Ni3InSn2 (R32)

This crystal was modelled from IrSn (P63/mmc) by replacing Ir by Ni, then replacing 33.3% of the Sn by In in an ordered pattern.

r2SCAN: meta-GGA DFT (our DFT code), gave the structure
PBEsol: plane-wave DFT (our DFT code), relaxed for itself
SevenNet-l3i5: machine-learned potential, relaxed for itself
BEEF-vdW: plane-wave DFT (VASP), relaxed for itself

Computing times, on virtual CPUs of a shared AMD EPYC server
Method | k-points | One run
r2SCAN (our DFT code) | 6×6×6 | 2 min on 1 CPU
PBEsol (our DFT code) | 6×6×6 | 68 s on 1 CPU
BEEF-vdW (VASP) | 6×6×6 | not given
SevenNet-l3i5 | n/a | under 1 s on 1 CPU
One run is the wall time to compute the 12-atom cell from scratch, at fixed geometry with those k-points, plus any analysis of its bands, orbitals and charges, which differs between methods.

The properties listed below are for a state with no moment on Ni. BEEF-vdW is a GGA with nonlocal correlation for dispersion forces, fitted with surface chemistry in mind. The density of states is a broadened average over interpolated bands, and can be 20% or more from the value at the Fermi level itself.

Property | r2SCAN | PBEsol | SevenNet-l3i5 | BEEF-vdW
Formation energy (eV/atom) | −0.162 | −0.224 | −0.175 | −0.161
Volume per atom (Å³) | 17.09 | 16.83 | 17.52 | 18.05
Bulk modulus (GPa) | n/a | 123 | 111 | n/a
Density of states within 0.4 eV of E_F (states/eV per atom) | 0.49 | 0.51 | n/a | 0.55

It has no band gap in r2SCAN, and the states at the Fermi level are mainly Ni d and Sn p.

At 0 K, r2SCAN finds no imaginary vibration at the zone centre.

The crystal is trigonal (R32). Its primitive cell in extended XYZ format, in Å:
12
Lattice="3.9523 0 5.052 -1.9762 3.4228 5.052 -1.9762 -3.4228 5.052" pbc="T T T"
Sn -1.957 -1.152 6.315
Sn 0 2.304 6.315
Sn 1.957 -1.152 6.315
Sn 1.976 1.141 8.841
In 0 -2.282 8.834
In -1.976 1.141 8.848
Ni 1.966 3.396 10.116
Ni -0.018 0.022 5.064
Ni 0.028 0.005 10.116
Ni -0.028 0.005 2.514
Ni 0.018 0.022 7.566
Ni 0.01 -0.027 12.618